Relaxed structures: MgCdZn2S4

In MgCdZn2S4, every S atom was replaced by O, Se or Te. Each began in the structure of MgCdZn2S4, and the atoms and the lattice relaxed within its symmetry.

MgCdZn2S4 (R3m), relaxed in r2SCAN+D3(BJ):
{"group": "R3m", "cell": {"a": 3.917, "c": 38.694}, "sites": [["Cd", "3a", 0, 0, 0.5822], ["Mg", "3a", 0, 0, 0.4168], ["S", "3a", 0, 0, 0.1049], ["S", "3a", 0, 0, 0.3537], ["S", "3a", 0, 0, 0.517], ["S", "3a", 0, 0, 0.9419], ["Zn", "3a", 0, 0, 0.0018], ["Zn", "3a", 0, 0, 0.165]]}

MgCdZn2O4 (R3m), relaxed in r2SCAN:
{"group": "R3m", "cell": {"a": 3.306, "c": 32.544}, "sites": [["Cd", "3a", 0, 0, 0.4183], ["Mg", "3a", 0, 0, 0.5824], ["O", "3a", 0, 0, 0.0551], ["O", "3a", 0, 0, 0.4864], ["O", "3a", 0, 0, 0.6428], ["O", "3a", 0, 0, 0.8984], ["Zn", "3a", 0, 0, 0.8381], ["Zn", "3a", 0, 0, 0.9952]]}

MgCdZn2O4 (R3m), relaxed in PBEsol:
{"group": "R3m", "cell": {"a": 3.304, "c": 32.477}, "sites": [["Cd", "3a", 0, 0, 0.5816], ["Mg", "3a", 0, 0, 0.4177], ["O", "3a", 0, 0, 0.1018], ["O", "3a", 0, 0, 0.3569], ["O", "3a", 0, 0, 0.5137], ["O", "3a", 0, 0, 0.9447], ["Zn", "3a", 0, 0, 0.0047], ["Zn", "3a", 0, 0, 0.1621]]}

MgCdZn2O4 (R3m), relaxed in r2SCAN+D3(BJ):
{"group": "R3m", "cell": {"a": 3.293, "c": 32.45}, "sites": [["Cd", "3a", 0, 0, 0.5816], ["Mg", "3a", 0, 0, 0.4176], ["O", "3a", 0, 0, 0.1016], ["O", "3a", 0, 0, 0.3572], ["O", "3a", 0, 0, 0.5136], ["O", "3a", 0, 0, 0.945], ["Zn", "3a", 0, 0, 0.0049], ["Zn", "3a", 0, 0, 0.1619]]}

MgCdZn2Se4 (R3m), relaxed in PBEsol:
{"group": "R3m", "cell": {"a": 4.108, "c": 40.562}, "sites": [["Cd", "3a", 0, 0, 0.4176], ["Mg", "3a", 0, 0, 0.5834], ["Se", "3a", 0, 0, 0.0588], ["Se", "3a", 0, 0, 0.4823], ["Se", "3a", 0, 0, 0.647], ["Se", "3a", 0, 0, 0.8945], ["Zn", "3a", 0, 0, 0.8343], ["Zn", "3a", 0, 0, 0.9988]]}

MgCdZn2Se4 (R3m), relaxed in r2SCAN+D3(BJ):
{"group": "R3m", "cell": {"a": 4.107, "c": 40.595}, "sites": [["Cd", "3a", 0, 0, 0.5822], ["Mg", "3a", 0, 0, 0.4167], ["Se", "3a", 0, 0, 0.1051], ["Se", "3a", 0, 0, 0.3535], ["Se", "3a", 0, 0, 0.5174], ["Se", "3a", 0, 0, 0.9415], ["Zn", "3a", 0, 0, 0.0014], ["Zn", "3a", 0, 0, 0.1653]]}

MgCdZn2Te4 (R3m), relaxed in r2SCAN:
{"group": "R3m", "cell": {"a": 4.452, "c": 44.065}, "sites": [["Cd", "3a", 0, 0, 0.5825], ["Mg", "3a", 0, 0, 0.4164], ["Te", "3a", 0, 0, 0.1059], ["Te", "3a", 0, 0, 0.3527], ["Te", "3a", 0, 0, 0.5184], ["Te", "3a", 0, 0, 0.9405], ["Zn", "3a", 0, 0, 0.0005], ["Zn", "3a", 0, 0, 0.1663]]}

MgCdZn2Te4 (R3m), relaxed in r2SCAN+D3(BJ):
{"group": "R3m", "cell": {"a": 4.423, "c": 43.831}, "sites": [["Cd", "3a", 0, 0, 0.4176], ["Mg", "3a", 0, 0, 0.5837], ["Te", "3a", 0, 0, 0.0594], ["Te", "3a", 0, 0, 0.4816], ["Te", "3a", 0, 0, 0.6473], ["Te", "3a", 0, 0, 0.8941], ["Zn", "3a", 0, 0, 0.8337], ["Zn", "3a", 0, 0, 0.9994]]}

MgCdZn2Se4 (R3m), held on the lattice of MgCdZn2S4, relaxed in r2SCAN:
{"group": "R3m", "cell": {"a": 3.938, "c": 38.866}, "sites": [["Cd", "3a", 0, 0, 0.4184], ["Mg", "3a", 0, 0, 0.5835], ["Se", "3a", 0, 0, 0.0579], ["Se", "3a", 0, 0, 0.4831], ["Se", "3a", 0, 0, 0.6464], ["Se", "3a", 0, 0, 0.8951], ["Zn", "3a", 0, 0, 0.8346], ["Zn", "3a", 0, 0, 0.9977]]}

MgCdZn2Se4 (R3m), held on the lattice of MgCdZn2S4, relaxed in PBEsol:
{"group": "R3m", "cell": {"a": 3.915, "c": 38.627}, "sites": [["Cd", "3a", 0, 0, 0.5816], ["Mg", "3a", 0, 0, 0.4164], ["Se", "3a", 0, 0, 0.1052], ["Se", "3a", 0, 0, 0.3532], ["Se", "3a", 0, 0, 0.517], ["Se", "3a", 0, 0, 0.9419], ["Zn", "3a", 0, 0, 0.0022], ["Zn", "3a", 0, 0, 0.1658]]}

MgCdZn2Se4 (R3m), held on the lattice of MgCdZn2S4, relaxed in r2SCAN+D3(BJ):
{"group": "R3m", "cell": {"a": 3.917, "c": 38.693}, "sites": [["Cd", "3a", 0, 0, 0.4185], ["Mg", "3a", 0, 0, 0.5835], ["Se", "3a", 0, 0, 0.0578], ["Se", "3a", 0, 0, 0.4832], ["Se", "3a", 0, 0, 0.6464], ["Se", "3a", 0, 0, 0.8952], ["Zn", "3a", 0, 0, 0.8346], ["Zn", "3a", 0, 0, 0.9976]]}
